Relaxed structures: WMo3S5Se3

One point defect at a time was put into WMo3S5Se3: S vacancy (site 3 of 5); Se vacancy (next to 2 Mo and 1 W); Mo vacancy (next to 4 S and 2 Se). The perfect cell has 24 atoms. Its lattice was held, and the atoms relaxed.

WMo3S5Se3 (Pm), relaxed in PBE+D3(BJ):
{"group": "Pm", "cell": {"a": 5.53, "b": 3.198, "c": 12.395, "beta": 90.51}, "sites": [["Mo", "1a", 0.1634, 0, 0.7535], ["Mo", "1a", 0.8386, 0, 0.2489], ["Mo", "1b", 0.6581, 0.5, 0.754], ["S", "1a", 0.1698, 0, 0.1248], ["S", "1a", 0.831, 0, 0.877], ["S", "1b", 0.3256, 0.5, 0.6288], ["S", "1b", 0.3285, 0.5, 0.8796], ["S", "1b", 0.6742, 0.5, 0.3723], ["Se", "1a", 0.176, 0, 0.3881], ["Se", "1a", 0.8236, 0, 0.6153], ["Se", "1b", 0.6711, 0.5, 0.1092], ["W", "1b", 0.34, 0.5, 0.2485]]}

A neutral S vacancy (site 3 of 5) in WMo3S5Se3 (Pm), 24-atom cell, relaxed in PBE+D3(BJ):
23
Lattice="-5.5295 3.1984 -0.0235 5.5295 3.1984 0.0235 -0.0579 -3.1984 -12.3948" pbc="T T T"
Se 1.736 -1.599 -11.031
Se 1.742 1.599 -11.028
S -1.019 -0.001 -10.847
S 4.51 0.001 -10.824
Mo 0.819 0.001 -9.302
W -1.954 1.599 -9.321
W 3.578 1.599 -9.291
Mo 0.819 3.197 -9.302
S -3.796 1.599 -7.796
S 1.736 1.599 -7.768
Se -1.039 0.005 -7.58
Se -1.039 3.193 -7.58
Se 0.991 0.007 -4.765
Se 0.991 3.191 -4.765
S 3.727 1.599 -4.578
Mo -0.904 0.023 -3.059
Mo -3.582 1.599 -3.07
Mo -0.904 3.175 -3.059
Mo 1.904 1.599 -3.042
S -4.586 3.165 -1.559
S -1.79 1.599 -1.517
S 0.944 3.231 -1.535
S -1.759 4.798 -1.511

A neutral Se vacancy (next to 2 Mo and 1 W) in WMo3S5Se3 (Pm), 24-atom cell, relaxed in PBE+D3(BJ):
23
Lattice="-5.5295 3.1984 -0.0235 5.5295 3.1984 0.0235 -0.0579 -3.1984 -12.3948" pbc="T T T"
Se 1.782 1.599 -11.054
S -0.997 -0.001 -10.862
S 4.533 0.001 -10.839
Mo 0.883 -0.046 -9.327
W -1.968 1.599 -9.331
W 3.604 1.599 -9.324
Mo 0.883 3.244 -9.327
S -3.761 1.599 -7.792
S 1.735 1.599 -7.813
Se -0.984 0.02 -7.623
Se -0.984 3.178 -7.623
Se 0.949 -0.001 -4.747
Se 0.949 3.2 -4.747
S -1.825 1.599 -4.589
S 3.706 1.599 -4.568
Mo -0.921 -0.001 -3.04
Mo -3.658 1.599 -3.045
Mo 1.873 1.599 -3.026
Mo -0.921 3.199 -3.04
S -1.828 1.599 -1.483
S -4.604 3.203 -1.524
S 0.926 3.194 -1.5
S -1.833 4.798 -1.48

A neutral Mo vacancy (next to 4 S and 2 Se) in WMo3S5Se3 (Pm), 24-atom cell, relaxed in PBE+D3(BJ):
23
Lattice="-5.5295 3.1984 -0.0235 5.5295 3.1984 0.0235 -0.0579 -3.1984 -12.3948" pbc="T T T"
Se 1.689 -1.599 -11.077
Se 1.698 1.599 -11.069
S -1.06 0.007 -10.877
S 4.469 -0.007 -10.854
W -2.004 1.599 -9.35
Mo 0.777 0 -9.339
W 3.543 1.599 -9.336
Mo 0.777 3.198 -9.339
S -3.846 1.599 -7.824
S 1.706 1.599 -7.824
Se -1.084 0.003 -7.613
Se -1.084 3.195 -7.613
Se 0.878 0.35 -4.845
Se 0.878 2.848 -4.845
S 3.853 1.599 -4.49
S -2.105 1.599 -4.324
Mo -0.874 0.095 -2.993
Mo -0.874 3.103 -2.993
Mo 1.994 1.599 -2.926
S -4.378 3.086 -1.708
S 1.152 3.31 -1.685
S -1.641 4.798 -1.449
S -1.507 1.599 -1.299
